Crystal record: ScNbSe4 (C2/m)

ScNbSe4 was built from GaNbO4 (C2) by replacing Ga by Sc, then replacing O by Se.

Our DFT code relaxed the cell in r2SCAN, with our DFT code's soft PAW datasets, plane waves to 500 eV, Gaussian smearing of 0.02 eV. That geometry also served for the hybrid HSE06 (VASP). A copy was also relaxed with PBEsol (our DFT code).

Computing times, on virtual CPUs of a shared Intel Xeon server
Method | k-points | One run
r2SCAN (our DFT code) | 6×6×3 | 2.7 min on 2 CPUs
PBEsol (our DFT code) | 6×6×3 | 3 min on 1 CPU
SCAN (VASP) | 6×6×3 | not given
MS-PBEl (VASP) | 6×6×3 | not given
LC-ωPBE (our DFT code) | 3×3×2 | 3.1 min on 2 CPUs
HSE06 (VASP) | 3×3×2 | not given
One run is the wall time to compute the 12-atom cell from scratch, at fixed geometry with those k-points, plus any analysis of its bands, orbitals and charges, which differs between methods. Semilocal runs correct the energies, forces and stresses of LC-ωPBE (our DFT code) for a coarse k-mesh, and a single run's time leaves them out.

A machine-learned potential finds that this structure, once disturbed, distorts and gains at least 12 meV per atom.

Band gap (eV): r2SCAN gives 0.36, HSE06 gives 0.72, PBEsol gives 0.00
Formation energy (eV/atom): r2SCAN gives −1.134, PBEsol gives −0.934
Volume per atom (Å³): r2SCAN gives 28.17, PBEsol gives 26.72
Harmonic-mean electron mass (m_e): r2SCAN gives 0.331
Harmonic-mean hole mass (m_e): r2SCAN gives 0.76

In r2SCAN the valence edge is mainly Se p; the conduction edge is mainly Nb d and Sc d. LC-ωPBE typically makes a semiconductor's gap 4.5 eV too wide. The hybrid LC-ωPBE in our DFT code disagrees on the band gap, giving 5.03 eV.

At 0 K, r2SCAN finds it unstable, with imaginary vibration at the zone centre (down to 77i cm⁻¹).

The crystal is monoclinic (C2/m). Its primitive cell in POSCAR format:
ScNbSe4
1.0
7.9817 -2.6122 -0.0267
7.9817 2.6122 -0.0267
-2.5898 0 8.1154
Se Sc Nb
8 2 2
Direct
0.0632 0.0517 0.3593
0.9483 0.9368 0.6407
0.1534 0.1418 0.9944
0.8582 0.8466 0.0056
0.6177 0.6062 0.6582
0.3938 0.3823 0.3418
0.7381 0.7265 0.3341
0.2735 0.2619 0.6659
0.2291 0.2175 0.3267
0.7825 0.7709 0.6733
0.1081 0.0966 0.7068
0.9034 0.8919 0.2932